Relaxed structures: NbMo2N3

The Mo and Nb atoms of NbMo2N3 were arranged in different patterns on the sites that they share. All patterns used one cell of 12 atoms with 6 of these sites, and the atoms and the lattice relaxed.

NbMo2N3 (P-3m1), unstable to distortion according to a learned potential, relaxed in r2SCAN (VASP):
{"group": "P-3m1", "cell": {"a": 2.877, "c": 17.184}, "sites": [["Mo", "1a", 0, 0, 0], ["Mo", "1b", 0, 0, 0.5], ["Mo", "2c", 0, 0, 0.1645], ["N", "2d", "1/3", "2/3", 0.2467], ["N", "2d", "1/3", "2/3", 0.5826], ["N", "2d", "1/3", "2/3", 0.9178], ["Nb", "2c", 0, 0, 0.3322]]}

NbMo2N3 (P63/mmc), unstable to distortion according to a learned potential, relaxed in PBEsol (Quantum ESPRESSO):
{"group": "P6_3/mmc", "cell": {"a": 2.852, "c": 17.074}, "sites": [["Mo", "4e", 0, 0, 0.1677], ["N", "2c", "1/3", "2/3", 0.25], ["N", "4f", "1/3", "2/3", 0.5856], ["Nb", "2a", 0, 0, 0]]}

NbMo2N3 (P-6m2), unstable to distortion according to a learned potential, relaxed in PBEsol (Quantum ESPRESSO):
{"group": "P-6m2", "cell": {"a": 2.854, "c": 17.068}, "sites": [["Mo", "2g", 0, 0, 0.0821], ["Mo", "2g", 0, 0, 0.2464], ["N", "1c", "1/3", "2/3", 0], ["N", "1f", "2/3", "1/3", 0.5], ["N", "2h", "1/3", "2/3", 0.3282], ["N", "2i", "2/3", "1/3", 0.1641], ["Nb", "2g", 0, 0, 0.4144]]}
